Relaxed structures: CsRbSe

In CsRbSe, every Rb atom was replaced by Li, Na or K. Each began in the structure of CsRbSe, and the atoms and the lattice relaxed within its symmetry.

CsRbSe (P42/mmc), relaxed in r2SCAN (GPAW):
{"group": "P4_2/mmc", "cell": {"a": 5.849, "c": 8.263}, "sites": [["Cs", "2e", 0, 0, 0.25], ["Rb", "2f", 0.5, 0.5, 0.25], ["Se", "2c", 0, 0.5, 0]]}

CsRbSe (P42/mmc), relaxed in mBEEF (VASP):
{"group": "P4_2/mmc", "cell": {"a": 5.889, "c": 8.326}, "sites": [["Cs", "2e", 0, 0, 0.25], ["Rb", "2f", 0.5, 0.5, 0.25], ["Se", "2c", 0, 0.5, 0]]}

CsRbSe (P42/mmc), relaxed in HSE06 (VASP):
{"group": "P4_2/mmc", "cell": {"a": 5.856, "c": 8.273}, "sites": [["Cs", "2e", 0, 0, 0.25], ["Rb", "2f", 0.5, 0.5, 0.25], ["Se", "2c", 0, 0.5, 0]]}

CsLiSe (P42/mmc), unstable to distortion according to a learned potential, relaxed in r2SCAN (GPAW):
{"group": "P4_2/mmc", "cell": {"a": 5.554, "c": 7.649}, "sites": [["Cs", "2e", 0, 0, 0.25], ["Li", "2f", 0.5, 0.5, 0.25], ["Se", "2c", 0, 0.5, 0]]}

CsLiSe (P42/mmc), unstable to distortion according to a learned potential, relaxed in mBEEF (VASP):
{"group": "P4_2/mmc", "cell": {"a": 5.523, "c": 7.708}, "sites": [["Cs", "2e", 0, 0, 0.25], ["Li", "2f", 0.5, 0.5, 0.25], ["Se", "2c", 0, 0.5, 0]]}

CsLiSe (P42/mmc), unstable to distortion according to a learned potential, relaxed in HSE06 (VASP):
{"group": "P4_2/mmc", "cell": {"a": 5.516, "c": 7.651}, "sites": [["Cs", "2e", 0, 0, 0.25], ["Li", "2f", 0.5, 0.5, 0.25], ["Se", "2c", 0, 0.5, 0]]}

CsNaSe (P42/mmc), unstable to distortion according to a learned potential, relaxed in r2SCAN (GPAW):
{"group": "P4_2/mmc", "cell": {"a": 5.626, "c": 7.797}, "sites": [["Cs", "2e", 0, 0, 0.25], ["Na", "2f", 0.5, 0.5, 0.25], ["Se", "2c", 0, 0.5, 0]]}

CsNaSe (P42/mmc), unstable to distortion according to a learned potential, relaxed in mBEEF (VASP):
{"group": "P4_2/mmc", "cell": {"a": 5.609, "c": 7.828}, "sites": [["Cs", "2e", 0, 0, 0.25], ["Na", "2f", 0.5, 0.5, 0.25], ["Se", "2c", 0, 0.5, 0]]}

CsNaSe (P42/mmc), unstable to distortion according to a learned potential, relaxed in HSE06 (VASP):
{"group": "P4_2/mmc", "cell": {"a": 5.603, "c": 7.826}, "sites": [["Cs", "2e", 0, 0, 0.25], ["Na", "2f", 0.5, 0.5, 0.25], ["Se", "2c", 0, 0.5, 0]]}

CsKSe (P42/mmc), relaxed in PBEsol (VASP):
{"group": "P4_2/mmc", "cell": {"a": 5.687, "c": 7.996}, "sites": [["Cs", "2e", 0, 0, 0.25], ["K", "2f", 0.5, 0.5, 0.25], ["Se", "2c", 0, 0.5, 0]]}

CsKSe (P42/mmc), relaxed in r2SCAN (GPAW):
{"group": "P4_2/mmc", "cell": {"a": 5.754, "c": 8.1}, "sites": [["Cs", "2e", 0, 0, 0.25], ["K", "2f", 0.5, 0.5, 0.25], ["Se", "2c", 0, 0.5, 0]]}

CsKSe (P42/mmc), relaxed in mBEEF (VASP):
{"group": "P4_2/mmc", "cell": {"a": 5.782, "c": 8.162}, "sites": [["Cs", "2e", 0, 0, 0.25], ["K", "2f", 0.5, 0.5, 0.25], ["Se", "2c", 0, 0.5, 0]]}

CsKSe (P42/mmc), held on the lattice of CsRbSe, relaxed in PBEsol (VASP):
{"group": "P4_2/mmc", "cell": {"a": 5.767, "c": 8.138}, "sites": [["Cs", "2e", 0, 0, 0.25], ["K", "2f", 0.5, 0.5, 0.25], ["Se", "2c", 0, 0.5, 0]]}

CsKSe (P42/mmc), held on the lattice of CsRbSe, relaxed in r2SCAN (GPAW):
{"group": "P4_2/mmc", "cell": {"a": 5.849, "c": 8.263}, "sites": [["Cs", "2e", 0, 0, 0.25], ["K", "2f", 0.5, 0.5, 0.25], ["Se", "2c", 0, 0.5, 0]]}

CsKSe (P42/mmc), held on the lattice of CsRbSe, relaxed in mBEEF (VASP):
{"group": "P4_2/mmc", "cell": {"a": 5.889, "c": 8.326}, "sites": [["Cs", "2e", 0, 0, 0.25], ["K", "2f", 0.5, 0.5, 0.25], ["Se", "2c", 0, 0.5, 0]]}

CsKSe (P42/mmc), held on the lattice of CsRbSe, relaxed in HSE06 (VASP):
{"group": "P4_2/mmc", "cell": {"a": 5.856, "c": 8.273}, "sites": [["Cs", "2e", 0, 0, 0.25], ["K", "2f", 0.5, 0.5, 0.25], ["Se", "2c", 0, 0.5, 0]]}
